Relaxed structures: YCrGa5

In YCrGa5, the spins of the Cr atoms were started parallel, alternating in sign from one plane of Cr to the next, or absent. Indices refer to the conventional cell of the ordered crystal (P4/mmm). The atoms, the lattice and the sizes of the moments relaxed in each state.

YCrGa5 (P4/mmm), spins ferromagnetic, relaxed in r2SCAN (GPAW):
{"group": "P4/mmm", "cell": {"a": 4.282, "c": 6.976}, "sites": [["Cr", "1b", 0, 0, 0.5], ["Ga", "1c", 0.5, 0.5, 0], ["Ga", "4i", 0, 0.5, 0.3017], ["Y", "1a", 0, 0, 0]]}

YCrGa5 (P4/mmm), spins ferromagnetic, relaxed in rMS-RPBEl (VASP):
{"group": "P4/mmm", "cell": {"a": 4.321, "c": 6.967}, "sites": [["Cr", "1b", 0, 0, 0.5], ["Ga", "1c", 0.5, 0.5, 0], ["Ga", "4i", 0, 0.5, 0.3028], ["Y", "1a", 0, 0, 0]]}

YCrGa5 (P4/mmm), spins alternating (001) planes, relaxed in PBEsol (VASP):
{"group": "P4/mmm", "cell": {"a": 4.24, "c": 6.863}, "sites": [["Cr", "1b", 0, 0, 0.5], ["Ga", "1c", 0.5, 0.5, 0], ["Ga", "4i", 0, 0.5, 0.304], ["Y", "1a", 0, 0, 0]]}

YCrGa5 (started in P4/mmm), spins alternating (100) planes, relaxed in PBEsol (VASP):
{"group": "Pmmm", "cell": {"a": 4.228, "b": 4.255, "c": 6.857}, "sites": [["Cr", "1c", 0, 0, 0.5], ["Ga", "1f", 0.5, 0.5, 0], ["Ga", "2r", 0, 0.5, 0.3061], ["Ga", "2s", 0.5, 0, 0.3036], ["Y", "1a", 0, 0, 0]]}

YCrGa5 (P4/mmm), spins alternating (110) planes, relaxed in PBEsol (VASP):
{"group": "P4/mmm", "cell": {"a": 4.272, "c": 6.774}, "sites": [["Cr", "1b", 0, 0, 0.5], ["Ga", "1c", 0.5, 0.5, 0], ["Ga", "4i", 0, 0.5, 0.3065], ["Y", "1a", 0, 0, 0]]}

YCrGa5 (P4/mmm), no spin, relaxed in PBEsol (VASP):
{"group": "P4/mmm", "cell": {"a": 4.237, "c": 6.793}, "sites": [["Cr", "1b", 0, 0, 0.5], ["Ga", "1c", 0.5, 0.5, 0], ["Ga", "4i", 0, 0.5, 0.3084], ["Y", "1a", 0, 0, 0]]}

YCrGa5 (P4/mmm), no spin, relaxed in r2SCAN (GPAW):
{"group": "P4/mmm", "cell": {"a": 4.262, "c": 6.838}, "sites": [["Cr", "1b", 0, 0, 0.5], ["Ga", "1c", 0.5, 0.5, 0], ["Ga", "4i", 0, 0.5, 0.3096], ["Y", "1a", 0, 0, 0]]}

YCrGa5 (P4/mmm), no spin, relaxed in rMS-RPBEl (VASP):
{"group": "P4/mmm", "cell": {"a": 4.292, "c": 6.821}, "sites": [["Cr", "1b", 0, 0, 0.5], ["Ga", "1c", 0.5, 0.5, 0], ["Ga", "4i", 0, 0.5, 0.3116], ["Y", "1a", 0, 0, 0]]}
